Magnetic moments of Fe3Al2O6 (Pnnm)

The starting structure is that of Mg3B2O6 (Pnnm), with Mg replaced by Fe, and B replaced by Al.

VASP relaxed the atoms and the lattice in PBE+U, with PBE PAW potentials (O, Al, Fe_pv), a 520 eV cutoff, Gaussian smearing of 0.05 eV, U = 5.3 eV on Fe d and 5×4×3 k-points along the computed cell's own vectors. r2SCAN was run once at that geometry, with no U, from the same starting spins. The spins are collinear and spin–orbit coupling is left out, so no moment has an orbital part. An atom's moment is the part within a sphere round it, so the atoms' moments needn't add up to the cell's. In a test, such moments on V to Ni lay typically 0.2 to 0.4 μB from measured ordered moments. In a test, a search of spin orders like the one below ended with antiparallel spins for three in four known antiferromagnets, and with parallel ones for seven in eight ferromagnets.

Computing times, on virtual CPUs of a shared server
Method | k-points | Work | Runs | Total CPU time
PBE+U (VASP) | 5×4×3 | 1 cell of 22 atoms, relaxed | 7 | 5.9 h
r2SCAN (VASP) | 5×4×3 | 1 cell of 22 atoms, fixed geometry | 1 | 1.8 h
A total includes any relaxation, mostly from another method's geometry, and further runs for band edges, spin states, other properties or references, whose cells and meshes can differ.

A machine-learned potential finds that the relaxed structure, once disturbed, distorts and gains about 34 meV per atom or more. The PBE+U formation energy is against the pure elements, each relaxed by the same method but with no U on Fe. It includes the fitted corrections of Wang et al. (2021) that the Materials Project uses: −0.687 eV for each O and −2.256 eV for each Fe. In a test on known compounds, such values lay typically 0.05 eV per atom from measured enthalpies, and over 0.18 in one case of ten. It doesn't show whether the crystal is stable against other compounds.

The crystal is orthorhombic (Pnnm). Its 22-atom cell in extended XYZ format, in Å:
22
Lattice="5.0163 0 0 0 5.8463 0 0 0 8.9423" pbc="T T T"
O 1.243 4.854 1.381
O 3.752 3.915 3.09
O 1.243 4.854 7.562
O 3.773 0.992 7.562
O 3.752 3.915 5.852
O 1.265 1.931 5.852
O 1.327 2.333 0
O 3.836 0.59 4.471
O 1.181 5.256 4.471
O 3.689 3.514 0
O 3.773 0.992 1.381
O 1.265 1.931 3.09
Al 0.517 1.147 4.471
Al 1.992 4.07 0
Al 4.5 4.7 4.471
Al 3.025 1.776 0
Fe 0 2.923 7.142
Fe 2.508 0 6.271
Fe 0 2.923 1.8
Fe 2.508 0 2.671
Fe 2.508 2.923 4.471
Fe 0 0 0

Spin moments in μB, in the same order of atoms:
PBE+U: 0.02 −0.02 0.02 0.02 −0.02 −0.02 0.04 −0.04 −0.04 0.04 0.02 −0.02 0.00 0.00 0.00 0.00 3.74 −3.74 3.74 −3.74 −3.73 3.73
r2SCAN: −0.03 0.02 −0.03 −0.03 0.02 0.02 −0.06 0.06 0.06 −0.06 −0.03 0.02 0.00 0.00 0.00 0.00 −3.63 3.62 −3.63 3.62 3.61 −3.58

Property | Method and value
Net spin moment of the 22-atom cell | PBE+U gives 0.00 μB, r2SCAN gives 0.01 μB
Formation energy | PBE+U gives −2.239 eV/atom
Volume | PBE+U gives 11.92 Å³ per atom

In PBE+U the state given has antiparallel spins that cancel, and a gap at the computed k-points. Its spins started with sizes of 5 μB on Fe. The crystal was first relaxed from a start with parallel spins, and two other patterns of signs were then tried at that geometry. The lower lay 15 meV per atom of Fe below the first state, so it was relaxed in its turn and is the one given. The first had parallel spins, with a net moment of 24.00 μB for this cell. An order that wasn't tried may lie lower. The relaxation kept the symmetry of the atoms and their starting spins. Any distortions of under 0.02 Å were then averaged out.